Relaxed structures: Ga4SeS3

Biaxial strain was applied to Ga4SeS3 in the (0001) plane. Positive strain is tensile. The atoms and the rest of the lattice relaxed, so that the only stress is the imposed one.

Ga4SeS3 (P3m1), -0.75% biaxial strain in the (0001) plane, relaxed in PBE+D3(BJ) (GPAW):
{"group": "P3m1", "cell": {"a": 3.621, "c": 15.641}, "sites": [["Ga", "1a", 0, 0, 0.1691], ["Ga", "1a", 0, 0, 0.3261], ["Ga", "1c", "2/3", "1/3", 0.6766], ["Ga", "1c", "2/3", "1/3", 0.8332], ["S", "1a", 0, 0, 0.9032], ["S", "1c", "2/3", "1/3", 0.0994], ["S", "1c", "2/3", "1/3", 0.3962], ["Se", "1a", 0, 0, 0.5961]]}

Ga4SeS3 (P3m1), +0.75% biaxial strain in the (0001) plane, relaxed in PBE+D3(BJ) (GPAW):
{"group": "P3m1", "cell": {"a": 3.676, "c": 15.514}, "sites": [["Ga", "1a", 0, 0, 0.1683], ["Ga", "1a", 0, 0, 0.3267], ["Ga", "1c", "2/3", "1/3", 0.676], ["Ga", "1c", "2/3", "1/3", 0.834], ["S", "1a", 0, 0, 0.9028], ["S", "1c", "2/3", "1/3", 0.0999], ["S", "1c", "2/3", "1/3", 0.3956], ["Se", "1a", 0, 0, 0.5966]]}

Ga4SeS3 (P3m1), +1.5% biaxial strain in the (0001) plane, relaxed in PBE+D3(BJ) (GPAW):
{"group": "P3m1", "cell": {"a": 3.704, "c": 15.448}, "sites": [["Ga", "1a", 0, 0, 0.1679], ["Ga", "1a", 0, 0, 0.3271], ["Ga", "1c", "2/3", "1/3", 0.6757], ["Ga", "1c", "2/3", "1/3", 0.8345], ["S", "1a", 0, 0, 0.9026], ["S", "1c", "2/3", "1/3", 0.1001], ["S", "1c", "2/3", "1/3", 0.3953], ["Se", "1a", 0, 0, 0.5968]]}

Ga4SeS3 (P3m1), +1.5% biaxial strain in the (0001) plane, other dimensions held, relaxed in PBE+D3(BJ) (GPAW):
{"group": "P3m1", "cell": {"a": 3.704, "c": 15.589}, "sites": [["Ga", "1a", 0, 0, 0.1686], ["Ga", "1a", 0, 0, 0.3265], ["Ga", "1c", "2/3", "1/3", 0.6762], ["Ga", "1c", "2/3", "1/3", 0.8338], ["S", "1a", 0, 0, 0.9015], ["S", "1c", "2/3", "1/3", 0.1012], ["S", "1c", "2/3", "1/3", 0.3943], ["Se", "1a", 0, 0, 0.5979]]}
